Relaxed structures: Mg2ZnO3

In Mg2ZnO3, every Zn atom was replaced by Cu, Cd, Sn or Hg. Each began in the structure of Mg2ZnO3, and the atoms and the lattice relaxed within its symmetry.

Mg2CdO3 (P-3m1), relaxed in PBEsol (VASP):
{"group": "P-3m1", "cell": {"a": 3.083, "c": 7.705}, "sites": [["Cd", "1a", 0, 0, 0], ["Mg", "2d", "1/3", "2/3", 0.6561], ["O", "1b", 0, 0, 0.5], ["O", "2d", "1/3", "2/3", 0.1953]]}

Mg2SnO3 (P-3m1), unstable to distortion according to a learned potential, relaxed in PBEsol (VASP):
{"group": "P-3m1", "cell": {"a": 3.106, "c": 8.152}, "sites": [["Mg", "2d", "1/3", "2/3", 0.6471], ["O", "1b", 0, 0, 0.5], ["O", "2d", "1/3", "2/3", 0.2141], ["Sn", "1a", 0, 0, 0]]}

Mg2CdO3 (P-3m1), held on the lattice of Mg2ZnO3, relaxed in PBEsol (VASP):
{"group": "P-3m1", "cell": {"a": 2.997, "c": 7.308}, "sites": [["Cd", "1a", 0, 0, 0], ["Mg", "2d", "1/3", "2/3", 0.6548], ["O", "1b", 0, 0, 0.5], ["O", "2d", "1/3", "2/3", 0.1982]]}
